Relaxed structures: Sc2MnTiO6

In Sc2MnTiO6, one Ti atom in 4 was replaced by V or Bi. All runs used one cell of 40 atoms, in which the atoms and the lattice relaxed.

Sc2MnTiO6 (R3), spin-polarized, relaxed in r2SCAN+rVV10:
{"group": "R3", "cell": {"a": 5.24, "c": 14.058}, "sites": [["Mn", "3a", 0, 0, 0], ["O", "9b", 0.0048, 0.363, 0.7824], ["O", "9b", 0.0467, 0.6715, 0.2767], ["Sc", "3a", 0, 0, 0.2171], ["Sc", "3a", 0, 0, 0.7173], ["Ti", "3a", 0, 0, 0.5093]]}

Sc2MnTiO6 (R3), spin-polarized, relaxed in HSE06:
{"group": "R3", "cell": {"a": 5.25, "c": 14.132}, "sites": [["Mn", "3a", 0, 0, 0.0022], ["O", "9b", 0.0095, 0.7179, 0.3901], ["O", "9b", 0.0265, 0.3351, 0.5496], ["Sc", "3a", 0, 0, 0.2833], ["Sc", "3a", 0, 0, 0.784], ["Ti", "3a", 0, 0, 0.4902]]}

Sc2MnTiO6 (R3), spin-polarized, relaxed in HSEsol:
{"group": "R3", "cell": {"a": 5.213, "c": 13.988}, "sites": [["Mn", "3a", 0, 0, 0.0016], ["O", "9b", 0.008, 0.7171, 0.3902], ["O", "9b", 0.0283, 0.3365, 0.5501], ["Sc", "3a", 0, 0, 0.2827], ["Sc", "3a", 0, 0, 0.7837], ["Ti", "3a", 0, 0, 0.4901]]}

V substituting for Ti in Sc2MnTiO6 (R3), 1 in 4, spin-polarized, relaxed in r2SCAN:
{"group": "R3", "cell": {"a": 10.487, "c": 14.068}, "sites": [["Mn", "3a", 0, 0, 0.0002], ["Mn", "9b", 0.1672, 0.8319, 0.3319], ["O", "9b", 0.0015, 0.1464, 0.3914], ["O", "9b", 0.0021, 0.3202, 0.2182], ["O", "9b", 0.0028, 0.8213, 0.218], ["O", "9b", 0.0122, 0.8476, 0.8838], ["O", "9b", 0.0228, 0.6868, 0.723], ["O", "9b", 0.0234, 0.1879, 0.7235], ["O", "9b", 0.1641, 0.4763, 0.7235], ["O", "9b", 0.1688, 0.1527, 0.551], ["Sc", "3a", 0, 0, 0.284], ["Sc", "3a", 0, 0, 0.7828], ["Sc", "9b", 0.0013, 0.5012, 0.2822], ["Sc", "9b", 0.1671, 0.3347, 0.1163], ["Ti", "9b", 0.1668, 0.3338, 0.824], ["V", "3a", 0, 0, 0.4877]]}

V substituting for Ti in Sc2MnTiO6 (R3), 1 in 4, spin-polarized, relaxed in PBEsol:
{"group": "R3", "cell": {"a": 10.413, "c": 13.976}, "sites": [["Mn", "3a", 0, 0, 0.9997], ["Mn", "9b", 0.1672, 0.831, 0.3301], ["O", "9b", 0.0033, 0.3201, 0.2189], ["O", "9b", 0.0041, 0.8215, 0.2182], ["O", "9b", 0.0066, 0.1492, 0.391], ["O", "9b", 0.0124, 0.8489, 0.8845], ["O", "9b", 0.0206, 0.6869, 0.7228], ["O", "9b", 0.0211, 0.1882, 0.7234], ["O", "9b", 0.1659, 0.4782, 0.7234], ["O", "9b", 0.1721, 0.153, 0.5533], ["Sc", "3a", 0, 0, 0.2833], ["Sc", "3a", 0, 0, 0.7827], ["Sc", "9b", 0.0011, 0.501, 0.2817], ["Sc", "9b", 0.1675, 0.3363, 0.1157], ["Ti", "9b", 0.167, 0.3342, 0.8239], ["V", "3a", 0, 0, 0.4891]]}

V substituting for Ti in Sc2MnTiO6 (R3), 1 in 4, spin-polarized, relaxed in r2SCAN+rVV10:
{"group": "R3", "cell": {"a": 10.466, "c": 14.008}, "sites": [["Mn", "3a", 0, 0, 0], ["Mn", "9b", 0.1672, 0.8318, 0.3315], ["O", "9b", 0.0022, 0.1468, 0.3915], ["O", "9b", 0.0024, 0.3201, 0.2185], ["O", "9b", 0.0031, 0.8214, 0.2183], ["O", "9b", 0.0123, 0.848, 0.8841], ["O", "9b", 0.0226, 0.6869, 0.723], ["O", "9b", 0.0232, 0.1881, 0.7235], ["O", "9b", 0.1644, 0.4765, 0.7235], ["O", "9b", 0.1692, 0.1526, 0.5515], ["Sc", "3a", 0, 0, 0.2836], ["Sc", "3a", 0, 0, 0.7825], ["Sc", "9b", 0.0013, 0.5012, 0.2818], ["Sc", "9b", 0.1671, 0.3347, 0.116], ["Ti", "9b", 0.1668, 0.3338, 0.824], ["V", "3a", 0, 0, 0.4877]]}

Bi substituting for Ti in Sc2MnTiO6 (R3), 1 in 4, spin-polarized, relaxed in r2SCAN:
{"group": "R3", "cell": {"a": 10.604, "c": 14.227}, "sites": [["Bi", "3a", 0, 0, 0.5047], ["Mn", "3a", 0, 0, 0.0002], ["Mn", "9b", 0.0003, 0.504, 0.9982], ["O", "9b", 0.001, 0.3245, 0.2136], ["O", "9b", 0.0168, 0.8525, 0.8835], ["O", "9b", 0.0232, 0.186, 0.7193], ["O", "9b", 0.0244, 0.6865, 0.7255], ["O", "9b", 0.1487, 0.6916, 0.2279], ["O", "9b", 0.1561, 0.0017, 0.3847], ["O", "9b", 0.1631, 0.6714, 0.8816], ["O", "9b", 0.1672, 0.4782, 0.7231], ["Sc", "3a", 0, 0, 0.2838], ["Sc", "3a", 0, 0, 0.7819], ["Sc", "9b", 0.0067, 0.5024, 0.7826], ["Sc", "9b", 0.1704, 0.8287, 0.6176], ["Ti", "9b", 0.0002, 0.5002, 0.4906]]}

Bi substituting for Ti in Sc2MnTiO6 (R3), 1 in 4, spin-polarized, relaxed in PBEsol:
{"group": "R3", "cell": {"a": 10.545, "c": 14.144}, "sites": [["Bi", "3a", 0, 0, 0.5054], ["Mn", "3a", 0, 0, 0.9997], ["Mn", "9b", 0.0001, 0.5041, 0.9979], ["O", "9b", 0.0001, 0.1566, 0.3844], ["O", "9b", 0.002, 0.3247, 0.2138], ["O", "9b", 0.0169, 0.8536, 0.884], ["O", "9b", 0.0218, 0.1861, 0.7189], ["O", "9b", 0.023, 0.6867, 0.7256], ["O", "9b", 0.1475, 0.6921, 0.2285], ["O", "9b", 0.1628, 0.6707, 0.8818], ["O", "9b", 0.1693, 0.4801, 0.723], ["Sc", "3a", 0, 0, 0.2838], ["Sc", "3a", 0, 0, 0.7817], ["Sc", "9b", 0.0069, 0.5025, 0.7825], ["Sc", "9b", 0.1709, 0.3423, 0.6173], ["Ti", "9b", 0.0002, 0.5005, 0.4906]]}

Bi substituting for Ti in Sc2MnTiO6 (R3), 1 in 4, spin-polarized, relaxed in r2SCAN+rVV10:
{"group": "R3", "cell": {"a": 10.585, "c": 14.157}, "sites": [["Bi", "3a", 0, 0, 0.5057], ["Mn", "3a", 0, 0, 0], ["Mn", "9b", 0.0008, 0.5042, 0.998], ["O", "9b", 0.0016, 0.3244, 0.214], ["O", "9b", 0.0171, 0.8531, 0.8838], ["O", "9b", 0.0228, 0.1859, 0.719], ["O", "9b", 0.0245, 0.6869, 0.7255], ["O", "9b", 0.1479, 0.6913, 0.2275], ["O", "9b", 0.1557, 0.0014, 0.3851], ["O", "9b", 0.1628, 0.6711, 0.882], ["O", "9b", 0.1675, 0.4784, 0.7232], ["Sc", "3a", 0, 0, 0.284], ["Sc", "3a", 0, 0, 0.7816], ["Sc", "9b", 0.0065, 0.5025, 0.7823], ["Sc", "9b", 0.1708, 0.8288, 0.6171], ["Ti", "9b", 0.1665, 0.8331, 0.8239]]}

Bi substituting for Ti in Sc2MnTiO6 (R3), 1 in 4, spin-polarized, relaxed in HSE06:
{"group": "R3", "cell": {"a": 10.608, "c": 14.258}, "sites": [["Bi", "3a", 0, 0, 0.4975], ["Mn", "3a", 0, 0, 0.0023], ["Mn", "9b", 0.1645, 0.8291, 0.3367], ["O", "9b", 0.0093, 0.3418, 0.8792], ["O", "9b", 0.0153, 0.85, 0.8827], ["O", "9b", 0.0273, 0.1867, 0.7213], ["O", "9b", 0.0283, 0.6876, 0.7252], ["O", "9b", 0.1547, 0.0079, 0.3857], ["O", "9b", 0.1548, 0.6873, 0.2241], ["O", "9b", 0.1622, 0.6716, 0.8801], ["O", "9b", 0.1642, 0.4761, 0.7227], ["Sc", "3a", 0, 0, 0.281], ["Sc", "3a", 0, 0, 0.7835], ["Sc", "9b", 0.0087, 0.5044, 0.7842], ["Sc", "9b", 0.1701, 0.3408, 0.6182], ["Ti", "9b", 0.0017, 0.5008, 0.4901]]}

Bi substituting for Ti in Sc2MnTiO6 (R3), 1 in 4, spin-polarized, relaxed in HSEsol:
{"group": "R3", "cell": {"a": 10.533, "c": 14.11}, "sites": [["Bi", "3a", 0, 0, 0.4983], ["Mn", "3a", 0, 0, 0.0014], ["Mn", "9b", 0.1641, 0.8296, 0.3359], ["O", "9b", 0.0002, 0.3239, 0.213], ["O", "9b", 0.0157, 0.851, 0.8832], ["O", "9b", 0.0267, 0.1871, 0.7211], ["O", "9b", 0.0279, 0.6882, 0.7253], ["O", "9b", 0.1543, 0.6875, 0.2243], ["O", "9b", 0.1546, 0.0075, 0.3857], ["O", "9b", 0.1612, 0.6708, 0.8807], ["O", "9b", 0.1652, 0.4766, 0.723], ["Sc", "3a", 0, 0, 0.2811], ["Sc", "3a", 0, 0, 0.7832], ["Sc", "9b", 0.0086, 0.5043, 0.7839], ["Sc", "9b", 0.1698, 0.341, 0.6176], ["Ti", "9b", 0.0015, 0.5008, 0.49]]}
